Relaxed structures: Y2HfO5

One point defect at a time was put into Y2HfO5: O vacancy (site 3 of 3); Y vacancy; Hf vacancy. The perfect cell has 32 atoms. Its lattice was held, and the atoms relaxed.

Y2HfO5 (C2/c), relaxed in HSE06:
{"group": "C2/c", "cell": {"a": 11.726, "b": 5.489, "c": 7.633, "beta": 113.42}, "sites": [["Hf", "4a", 0, 0, 0], ["O", "4e", 0, 0.179, 0.75], ["O", "8f", 0.0741, 0.3267, 0.456], ["O", "8f", 0.1746, 0.1516, 0.1472], ["Y", "8f", 0.1389, 0.4962, 0.7493]]}

Y2HfO5 (C2/c), relaxed in PBEsol:
{"group": "C2/c", "cell": {"a": 11.725, "b": 5.459, "c": 7.598, "beta": 113.59}, "sites": [["Hf", "4a", 0, 0, 0], ["O", "4e", 0, 0.1788, 0.75], ["O", "8f", 0.074, 0.3274, 0.4561], ["O", "8f", 0.1745, 0.1533, 0.147], ["Y", "8f", 0.1391, 0.4944, 0.751]]}

A neutral O vacancy (site 3 of 3) in Y2HfO5 (C2/c), 32-atom cell, relaxed in HSE06:
31
Lattice="5.8629 -2.7443 -0.0148 2.8471 2.7443 6.9976 -3.0159 -5.4886 7.0124" pbc="T T T"
O 1.601 -0.823 1.029
O 5.094 -1.783 1.749
O 2.74 -3.59 2.459
O -0.509 -1.781 3.201
Hf 4.331 -2.765 3.465
O 3.379 -0.954 3.819
Y 1.96 -5.468 5.249
O 3.579 -3.729 5.227
Y 1.969 0.02 5.242
Y 5.228 0.032 5.248
Y -0.631 -2.692 5.275
O 1.263 -1.896 5.974
O 3.841 -6.444 6.692
O 3.877 -0.959 6.7
Hf 2.863 -2.753 6.997
O 1.84 -4.537 7.306
O 1.855 0.936 7.296
O 4.448 -3.614 8.017
Y 6.312 -2.784 8.719
O 2.103 -1.756 8.749
Y 3.714 -0.014 8.74
Y 0.466 -5.502 8.758
Y 3.722 -5.543 8.784
O -0.228 -3.563 9.45
O 2.35 -4.522 10.212
Hf 1.348 -2.728 10.506
O 6.19 -3.689 10.788
O 2.939 -1.883 11.538
O 0.574 -3.729 12.251
O 4.079 -4.656 12.98
Hf -0.167 -2.746 13.998

A neutral O vacancy (site 3 of 3) in Y2HfO5 (C2/c), 32-atom cell, relaxed in PBEsol:
31
Lattice="5.8624 -2.7295 -0.0179 2.8429 2.7295 6.9543 -3.0195 -5.459 6.9722" pbc="T T T"
O 1.601 -0.823 1.026
O 5.094 -1.776 1.739
O 2.738 -3.585 2.442
O -0.505 -1.77 3.189
Hf 4.321 -2.754 3.437
O 3.38 -0.945 3.799
Y 1.957 -5.431 5.205
O 3.568 -3.707 5.19
Y 1.964 0.034 5.193
Y 5.22 0.04 5.225
Y -0.636 -2.659 5.262
O 1.261 -1.869 5.944
O 3.833 -6.405 6.649
O 3.878 -0.953 6.663
Hf 2.861 -2.738 6.953
O 1.857 0.923 7.249
O 1.837 -4.515 7.26
O 4.445 -3.613 7.956
Y 6.307 -2.785 8.643
Y 0.465 -5.477 8.697
Y 3.713 -5.526 8.742
O 2.099 -1.749 8.696
Y 3.707 -0.021 8.698
O -0.234 -3.551 9.4
O 2.34 -4.5 10.148
Hf 1.344 -2.709 10.446
O 6.185 -3.661 10.715
O 2.933 -1.857 11.468
O 0.569 -3.71 12.178
O 4.071 -4.628 12.899
Hf -0.173 -2.732 13.914

A neutral O vacancy (site 3 of 3) in Y2HfO5 (C2/c), 32-atom cell, relaxed in r2SCAN:
31
Lattice="5.8904 -2.7415 -0.0194 2.8548 2.7415 6.9812 -3.0356 -5.483 7.0006" pbc="T T T"
O 1.605 -0.832 1.025
O 5.119 -1.789 1.745
O 2.755 -3.602 2.457
O -0.502 -1.77 3.212
Hf 4.346 -2.763 3.454
O 3.392 -0.954 3.805
Y 1.964 -5.453 5.213
O 3.586 -3.716 5.212
Y 1.968 0.039 5.201
Y -0.639 -2.673 5.292
Y 5.245 0.039 5.253
O 1.266 -1.873 5.971
O 3.853 -6.44 6.681
O 3.901 -0.967 6.7
Hf 2.87 -2.748 6.979
O 1.838 -4.527 7.279
O 1.859 0.935 7.271
O 4.461 -3.629 7.98
Y 0.464 -5.507 8.718
Y 6.333 -2.796 8.666
O 2.106 -1.764 8.73
Y 3.725 -0.025 8.744
Y 3.732 -5.549 8.783
O -0.236 -3.573 9.44
O 2.355 -4.512 10.194
Hf 1.346 -2.724 10.485
O 6.206 -3.686 10.748
O 2.94 -1.864 11.507
O 0.566 -3.716 12.225
O 4.089 -4.642 12.957
Hf -0.178 -2.744 13.971

A neutral Y vacancy in Y2HfO5 (C2/c), 32-atom cell, spin-polarized, relaxed in HSE06:
31
Lattice="5.8629 -2.7443 -0.0148 2.8471 2.7443 6.9976 -3.0159 -5.4886 7.0124" pbc="T T T"
O 1.666 -0.758 1.092
O 4.938 -1.907 1.726
O 2.687 -3.631 2.517
O -0.578 -1.868 3.24
Hf 4.312 -2.8 3.505
O 3.462 -0.962 3.869
O 0.078 -4.478 4.539
O 5.892 -2.055 4.595
Y 2.03 0.219 5.097
Y 1.945 -5.503 5.194
O 3.519 -3.744 5.248
Y 5.263 -0.098 5.275
Y -0.574 -2.537 5.487
O 1.374 -1.71 5.946
O 3.723 -6.47 6.364
O 4.096 -1.134 6.875
Hf 2.733 -2.739 6.966
Hf 2.892 -8.109 7.123
O 1.507 -4.345 7.133
O 1.997 0.935 7.267
O 4.633 -3.773 7.589
Y 6.335 -2.681 8.617
Y 0.65 -5.557 8.742
O 2.071 -1.801 8.761
Y 3.729 0.031 8.766
O -0.224 -3.91 10.133
O 2.231 -4.436 10.192
O 5.926 -3.719 10.517
Hf 1.346 -2.483 10.612
O 0.769 -3.765 12.26
O 4.107 -4.741 12.926

A neutral Y vacancy in Y2HfO5 (C2/c), 32-atom cell, spin-polarized, relaxed in PBEsol:
31
Lattice="5.8624 -2.7295 -0.0179 2.8429 2.7295 6.9543 -3.0195 -5.459 6.9722" pbc="T T T"
O 1.659 -0.705 1.102
O 4.922 -1.858 1.702
O -0.513 -1.862 3.291
Hf 4.279 -2.845 3.414
O 3.409 -1.025 3.832
O 0.083 -4.401 4.614
O 5.871 -2.111 4.573
Y 1.927 -5.49 5.123
O 3.403 -3.728 5.115
Y 5.263 -0.098 5.099
Y 2.043 0.177 5.118
Y -0.598 -2.384 5.547
O 1.371 -1.675 6.042
O 3.698 -6.398 6.315
O 3.964 -0.981 6.726
Hf 2.813 -2.808 6.963
Hf 2.879 -8.043 7.069
O 1.543 -4.36 7.097
O 2.025 0.92 7.272
O 4.625 -3.674 7.412
Y 6.298 -2.853 8.445
Y 0.658 -5.475 8.738
O 2.144 -1.791 8.749
Y 3.725 0.049 8.736
O 5.561 -0.963 9.307
O 2.147 -4.364 10.123
O -0.157 -3.888 10.205
O 5.913 -3.73 10.42
Hf 1.411 -2.451 10.589
O 0.775 -3.713 12.313
O 4.114 -4.785 12.786

A neutral Y vacancy in Y2HfO5 (C2/c), 32-atom cell, spin-polarized, relaxed in r2SCAN:
31
Lattice="5.8904 -2.7415 -0.0194 2.8548 2.7415 6.9812 -3.0356 -5.483 7.0006" pbc="T T T"
O 1.668 -0.727 1.102
O 4.947 -1.897 1.715
O -0.533 -1.859 3.301
Hf 4.29 -2.849 3.461
O 3.427 -1.02 3.856
O 0.084 -4.431 4.589
O 5.892 -2.094 4.584
Y 1.939 -5.52 5.142
Y 5.297 -0.087 5.125
Y 2.027 0.194 5.106
O 3.425 -3.755 5.156
Y -0.603 -2.435 5.56
O 1.376 -1.684 6.029
O 3.714 -6.426 6.382
O 4.044 -1.066 6.793
Hf 2.77 -2.825 6.975
Hf 2.898 -8.083 7.114
O 1.508 -4.372 7.116
O 2.064 0.902 7.279
O 4.629 -3.611 7.484
Y 6.34 -2.8 8.511
Y 0.65 -5.533 8.755
O 2.124 -1.796 8.761
Y 3.739 0.047 8.799
O 5.582 -0.936 9.374
O 2.178 -4.393 10.142
O -0.145 -3.904 10.22
O 5.962 -3.737 10.477
Hf 1.414 -2.456 10.594
O 0.779 -3.735 12.32
O 4.136 -4.811 12.845

A neutral Hf vacancy in Y2HfO5 (C2/c), 32-atom cell, spin-polarized, relaxed in HSE06 (doubtful: the cell, or its vacuum, may be too small for this result):
{"group": "P-1", "cell": {"a": 6.473, "b": 8.038, "c": 9.402, "alpha": 109.66, "beta": 92.56, "gamma": 100.02}, "sites": [["Hf", "1h", 0.5, 0.5, 0.5], ["Hf", "2i", 0.2693, 0.2496, 0.7329], ["O", "2i", 0.0366, 0.8987, 0.3495], ["O", "2i", 0.0395, 0.1954, 0.2426], ["O", "2i", 0.1532, 0.4855, 0.8383], ["O", "2i", 0.2103, 0.2562, 0.9639], ["O", "2i", 0.2401, 0.5919, 0.4455], ["O", "2i", 0.2917, 0.2764, 0.5255], ["O", "2i", 0.3863, 0.0195, 0.6785], ["O", "2i", 0.3935, 0.9901, 0.0232], ["O", "2i", 0.4402, 0.6021, 0.1465], ["O", "2i", 0.4668, 0.3341, 0.2762], ["Y", "2i", 0.1008, 0.8182, 0.5598], ["Y", "2i", 0.1473, 0.4407, 0.2047], ["Y", "2i", 0.3063, 0.0676, 0.2798], ["Y", "2i", 0.4325, 0.6924, 0.9458]]}

A neutral Hf vacancy in Y2HfO5 (C2/c), 32-atom cell, spin-polarized, relaxed in PBEsol (doubtful: the cell, or its vacuum, may be too small for this result):
{"group": "P-1", "cell": {"a": 6.467, "b": 7.993, "c": 9.356, "alpha": 109.53, "beta": 92.77, "gamma": 100.13}, "sites": [["Hf", "1h", 0.5, 0.5, 0.5], ["Hf", "2i", 0.2592, 0.2454, 0.7451], ["O", "2i", 0.0423, 0.1883, 0.2411], ["O", "2i", 0.043, 0.8992, 0.3514], ["O", "2i", 0.1481, 0.488, 0.8332], ["O", "2i", 0.2244, 0.2486, 0.9653], ["O", "2i", 0.2353, 0.5836, 0.4409], ["O", "2i", 0.2929, 0.2751, 0.5287], ["O", "2i", 0.3778, 0.0122, 0.6746], ["O", "2i", 0.4023, 0.9935, 0.0294], ["O", "2i", 0.4425, 0.6018, 0.148], ["O", "2i", 0.4674, 0.3313, 0.2774], ["Y", "2i", 0.0925, 0.8075, 0.5531], ["Y", "2i", 0.1503, 0.4311, 0.1946], ["Y", "2i", 0.3147, 0.0687, 0.2935], ["Y", "2i", 0.4337, 0.6883, 0.9443]]}

A neutral Hf vacancy in Y2HfO5 (C2/c), 32-atom cell, spin-polarized, relaxed in r2SCAN (doubtful: the cell, or its vacuum, may be too small for this result):
{"group": "P-1", "cell": {"a": 6.497, "b": 8.025, "c": 9.396, "alpha": 109.5, "beta": 92.8, "gamma": 100.12}, "sites": [["Hf", "1h", 0.5, 0.5, 0.5], ["Hf", "2i", 0.2677, 0.2473, 0.7345], ["O", "2i", 0.0378, 0.8985, 0.3506], ["O", "2i", 0.0392, 0.1936, 0.2397], ["O", "2i", 0.1528, 0.4847, 0.8402], ["O", "2i", 0.2129, 0.2543, 0.9628], ["O", "2i", 0.2384, 0.5886, 0.4437], ["O", "2i", 0.2917, 0.2764, 0.5262], ["O", "2i", 0.3845, 0.0172, 0.6785], ["O", "2i", 0.3922, 0.9925, 0.0226], ["O", "2i", 0.4408, 0.6036, 0.1476], ["O", "2i", 0.4683, 0.3337, 0.2768], ["Y", "2i", 0.098, 0.8136, 0.5591], ["Y", "2i", 0.1478, 0.4393, 0.2], ["Y", "2i", 0.3065, 0.0664, 0.2814], ["Y", "2i", 0.4347, 0.6941, 0.9463]]}
